Computed properties of KLaTi2O6 (Amm2)

The starting structure is that of BaTiO3 (Amm2), with Ba replaced by equal parts of K and La in one ordered arrangement.

How was it computed?
Structure relaxed by PBE in the program GPAW. Also run on that structure: G0W0@PBE (VASP). Relaxed separately: the machine-learned potential MACE-MPA-0.

Computing times, on virtual CPUs of a shared server
Method | k-points | One run
PBE (GPAW) | 3×6×6 | 7.2 min on 2 CPUs
r2SCAN (VASP) | 3×6×6 | not given
HSEsol (VASP) | 2×3×3 | not given
G0W0@PBE (VASP) | 2×3×3 | not given
MACE-MPA-0 | n/a | under 1 s on 1 CPU
One run is the wall time to compute the 10-atom cell from scratch, at fixed geometry with those k-points, plus any analysis of its bands, orbitals and charges, which differs between methods.

The G0W0@PBE k-mesh misses a band edge, which was reached by a step of 0.24 eV along the PBE bands. In PBE, the conduction edge lies off the points of symmetry and was only roughly located, which at times puts the electron mass 10% or more off.

Where are the atoms?
data_KLaTi2O6
_symmetry_space_group_name_H-M 'Amm2'
_symmetry_Int_Tables_number 38
_cell_length_a 7.869
_cell_length_b 5.584
_cell_length_c 5.6
_cell_angle_alpha 90
_cell_angle_beta 90
_cell_angle_gamma 90
loop_
_atom_site_label
_atom_site_fract_x
_atom_site_fract_y
_atom_site_fract_z
O1 0.229 0.2511 0.2384
O2 0 0 0.4791
O3 0.5 0 0.4937
K1 0.5 0 0.0022
Ti1 0.2561 0 0.5097
La1 0 0 0.0119

What does the calculation predict?
Band gap (eV): PBE gives 2.10, G0W0@PBE gives 3.52
Formation energy (eV/atom): PBE gives −3.028, MACE-MPA-0 gives −3.202
Volume per atom (Å³): PBE gives 12.30, MACE-MPA-0 gives 12.28
Harmonic-mean electron mass (m_e): PBE gives 0.966

In PBE the gap is indirect; the valence edge is mainly O p; the conduction edge is mainly Ti d. r2SCAN in the program VASP disagrees on the harmonic-mean electron mass, giving 0.692 m_e.

What has been measured?
A sample of this composition has been made, with a cell that fits Pm-3m (Daniels et al., 2018).

What is known of its stability?
At 0 K, PBE finds no imaginary vibration at the zone centre, though MACE-MPA-0 finds it unstable against strain. Local-orbital LDA in the program CP2K relaxes the crystal into a higher symmetry, or very nearly so.